Crystal record: Sr2Ca2Mg2As3P (Cm)

Sr2Ca2Mg2As3P was built from SrCaMgP2 (Cmc21) by replacing 75% of the P by As in an ordered pattern.

How was it computed?
r2SCAN: meta-GGA DFT, gave the structure
HSE06: hybrid DFT, relaxed for itself
PBEsol: plane-wave DFT, relaxed for itself

Computing times, on virtual CPUs of a shared Intel Xeon server
Method | k-points | One run
r2SCAN | 6×4×6 | 2.6 min on 1 CPU
PBEsol | 6×4×6 | 1.8 min on 1 CPU
HISS | 4×3×4 | 2.2 min on 2 CPUs
HSE06 | 4×3×4 | 2.5 min on 2 CPUs
One run is the wall time to compute the 10-atom cell from scratch, at fixed geometry with those k-points, plus any analysis of its bands, orbitals and charges, which differs between methods. Semilocal runs correct the energies, forces and stresses of HISS and HSE06 for a coarse k-mesh, and a single run's time leaves them out.

The formation energy's elemental references include orthorhombic P. The HSE06 k-mesh is coarse, which can put its gap about 0.05 eV off.

Where are the atoms?
The crystal is monoclinic (Cm). Its primitive cell in extended XYZ format, in Å:
10
Lattice="4.3617 0 0 0 0.009 7.0471 2.1809 -8.4971 -0.0108" pbc="T T T"
Mg 2.181 -1.599 4.602
Mg 4.362 -6.875 1.135
As 2.181 -5.627 0.419
As 4.362 -2.876 3.925
As 2.181 -0.977 0.2
P 4.362 -7.541 3.702
Ca 2.181 -7.998 5.748
Ca 4.362 -0.454 2.262
Sr 2.181 -5.128 3.611
Sr 4.362 -3.377 0.088

What does the calculation predict?
Property | Method and value
Band gap (eV) | r2SCAN gives 1.35, HSE06 gives 1.63, PBEsol gives 0.81
Formation energy (eV/atom) | r2SCAN gives −1.294, HSE06 gives −1.215, PBEsol gives −1.098
Volume per atom (Å³) | r2SCAN gives 26.12, HSE06 gives 26.17, PBEsol gives 25.36
Mean static permittivity | r2SCAN gives 15.5
Bulk modulus (GPa) | PBEsol gives 45
Harmonic-mean electron mass (m_e) | r2SCAN gives 0.351, HSE06 gives 0.330, PBEsol gives 0.316

In r2SCAN the gap is indirect; the valence edge is mainly As p and P p; the conduction edge is mainly Ca d and Sr d.

What is known of its stability?
At 0 K, r2SCAN finds no imaginary vibration at the zone centre.